Relaxed structures: Cs2AgSbCl6

In Cs2AgSbCl6, every Sb atom was replaced by Sc, As or Y. Each began in the structure of Cs2AgSbCl6, and the atoms and the lattice relaxed within its symmetry.

Cs2AgSbCl6 (P4/mmm), relaxed in PBEsol (VASP):
{"group": "P4/mmm", "cell": {"a": 5.263, "c": 10.883}, "sites": [["Ag", "1a", 0, 0, 0], ["Cl", "2e", 0, 0.5, 0.5], ["Cl", "2f", 0, 0.5, 0], ["Cl", "2g", 0, 0, 0.2613], ["Cs", "2h", 0.5, 0.5, 0.2088], ["Sb", "1b", 0, 0, 0.5]]}

Cs2AgSbCl6 (P4/mmm), relaxed in PBE (ABINIT):
{"group": "P4/mmm", "cell": {"a": 5.371, "c": 11.488}, "sites": [["Ag", "1a", 0, 0, 0], ["Cl", "2e", 0, 0.5, 0.5], ["Cl", "2f", 0, 0.5, 0], ["Cl", "2g", 0, 0, 0.2718], ["Cs", "2h", 0.5, 0.5, 0.2042], ["Sb", "1b", 0, 0, 0.5]]}

Cs2AgScCl6 (P4/mmm), relaxed in PBE (SIESTA):
{"group": "P4/mmm", "cell": {"a": 5.224, "c": 11.36}, "sites": [["Ag", "1a", 0, 0, 0], ["Cl", "2e", 0, 0.5, 0.5], ["Cl", "2f", 0, 0.5, 0], ["Cl", "2g", 0, 0, 0.2871], ["Cs", "2h", 0.5, 0.5, 0.2123], ["Sc", "1b", 0, 0, 0.5]]}

Cs2AgAsCl6 (P4/mmm), unstable to distortion according to a learned potential, relaxed in PBE (SIESTA):
{"group": "P4/mmm", "cell": {"a": 5.232, "c": 11.125}, "sites": [["Ag", "1a", 0, 0, 0], ["As", "1b", 0, 0, 0.5], ["Cl", "2e", 0, 0.5, 0.5], ["Cl", "2f", 0, 0.5, 0], ["Cl", "2g", 0, 0, 0.2746], ["Cs", "2h", 0.5, 0.5, 0.2275]]}

Cs2AgYCl6 (P4/mmm), unstable to distortion according to a learned potential, relaxed in PBE (ABINIT):
{"group": "P4/mmm", "cell": {"a": 5.351, "c": 11.863}, "sites": [["Ag", "1a", 0, 0, 0], ["Cl", "2e", 0, 0.5, 0.5], ["Cl", "2f", 0, 0.5, 0], ["Cl", "2g", 0, 0, 0.2817], ["Cs", "2h", 0.5, 0.5, 0.1951], ["Y", "1b", 0, 0, 0.5]]}

Cs2AgAsCl6 (P4/mmm), held on the lattice of Cs2AgSbCl6, relaxed in PBEsol (VASP):
{"group": "P4/mmm", "cell": {"a": 5.262, "c": 10.908}, "sites": [["Ag", "1a", 0, 0, 0], ["As", "1b", 0, 0, 0.5], ["Cl", "2e", 0, 0.5, 0.5], ["Cl", "2f", 0, 0.5, 0], ["Cl", "2g", 0, 0, 0.2756], ["Cs", "2h", 0.5, 0.5, 0.2253]]}

Cs2AgAsCl6 (P4/mmm), held on the lattice of Cs2AgSbCl6, relaxed in PBE (SIESTA):
{"group": "P4/mmm", "cell": {"a": 5.416, "c": 11.397}, "sites": [["Ag", "1a", 0, 0, 0], ["As", "1b", 0, 0, 0.5], ["Cl", "2e", 0, 0.5, 0.5], ["Cl", "2f", 0, 0.5, 0], ["Cl", "2g", 0, 0, 0.2805], ["Cs", "2h", 0.5, 0.5, 0.2227]]}
